Relaxed structures: MgB2

In MgB2, a fraction x of the Mg atoms was replaced by Sc. Every composition used one cell of 12 atoms with 4 of these sites, and the atoms and the lattice relaxed.

MgScB4 (Pmmm), relaxed in LDA (Quantum ESPRESSO):
{"group": "Pmmm", "cell": {"a": 3.082, "b": 3.466, "c": 5.269}, "sites": [["B", "2r", 0, 0.5, 0.3344], ["B", "2t", 0.5, 0.5, 0.1697], ["Mg", "1d", 0.5, 0, 0.5], ["Sc", "1a", 0, 0, 0]]}
